Relaxed structures: Ti

A uniaxial stress strained pure Ti along [11-20]. Positive strain is tensile. The atoms and the rest of the lattice relaxed, so that the only stress is the imposed one.

Ti (P63/mmc), +1.5% uniaxial strain along [11-20], relaxed in PBEsol (VASP):
{"group": "Cmcm", "cell": {"a": 2.94, "b": 4.988, "c": 4.559}, "sites": [["Ti", "4c", 0, 0.3296, 0.75]]}

Ti (P63/mmc), +3% uniaxial strain along [11-20], relaxed in PBEsol (VASP):
{"group": "Cmcm", "cell": {"a": 2.984, "b": 4.952, "c": 4.54}, "sites": [["Ti", "4c", 0, 0.3254, 0.75]]}

Ti (P63/mmc), +4.5% uniaxial strain along [11-20], relaxed in PBEsol (VASP):
{"group": "Cmcm", "cell": {"a": 3.027, "b": 4.918, "c": 4.509}, "sites": [["Ti", "4c", 0, 0.3213, 0.75]]}

Ti (P63/mmc), +4.5% uniaxial strain along [11-20], other dimensions held, relaxed in PBEsol (VASP):
{"group": "Cmcm", "cell": {"a": 3.027, "b": 5.017, "c": 4.578}, "sites": [["Ti", "4c", 0, 0.3256, 0.75]]}
